Relaxed structures: Cu3HgC

Biaxial strain was applied to Cu3HgC in the (001) plane. Positive strain is tensile. Indices refer to the conventional cell of the ordered crystal (Pm-3m). The atoms and the rest of the lattice relaxed, so that the only stress is the imposed one.

Cu3HgC (Pm-3m), relaxed in PBE:
{"group": "Pm-3m", "cell": {"a": 4.009}, "sites": [["C", "1b", 0.5, 0.5, 0.5], ["Cu", "3c", 0, 0.5, 0.5], ["Hg", "1a", 0, 0, 0]]}

Cu3HgC (Pm-3m), -2.4% biaxial strain in the (001) plane, relaxed in PBE:
{"group": "P4/mmm", "cell": {"a": 3.913, "c": 4.092}, "sites": [["C", "1d", 0.5, 0.5, 0.5], ["Cu", "1c", 0.5, 0.5, 0], ["Cu", "2e", 0, 0.5, 0.5], ["Hg", "1a", 0, 0, 0]]}

Cu3HgC (Pm-3m), -1.2% biaxial strain in the (001) plane, relaxed in PBE:
{"group": "P4/mmm", "cell": {"a": 3.961, "c": 4.05}, "sites": [["C", "1d", 0.5, 0.5, 0.5], ["Cu", "1c", 0.5, 0.5, 0], ["Cu", "2e", 0, 0.5, 0.5], ["Hg", "1a", 0, 0, 0]]}

Cu3HgC (Pm-3m), +1.2% biaxial strain in the (001) plane, relaxed in PBE:
{"group": "P4/mmm", "cell": {"a": 4.057, "c": 3.97}, "sites": [["C", "1d", 0.5, 0.5, 0.5], ["Cu", "1c", 0.5, 0.5, 0], ["Cu", "2e", 0, 0.5, 0.5], ["Hg", "1a", 0, 0, 0]]}

Cu3HgC (Pm-3m), +2.4% biaxial strain in the (001) plane, relaxed in PBE:
{"group": "P4/mmm", "cell": {"a": 4.105, "c": 3.935}, "sites": [["C", "1d", 0.5, 0.5, 0.5], ["Cu", "1c", 0.5, 0.5, 0], ["Cu", "2e", 0, 0.5, 0.5], ["Hg", "1a", 0, 0, 0]]}

Cu3HgC (Pm-3m), +2.4% biaxial strain in the (001) plane, other dimensions held, relaxed in PBE:
{"group": "P4/mmm", "cell": {"a": 4.105, "c": 4.009}, "sites": [["C", "1d", 0.5, 0.5, 0.5], ["Cu", "1c", 0.5, 0.5, 0], ["Cu", "2e", 0, 0.5, 0.5], ["Hg", "1a", 0, 0, 0]]}
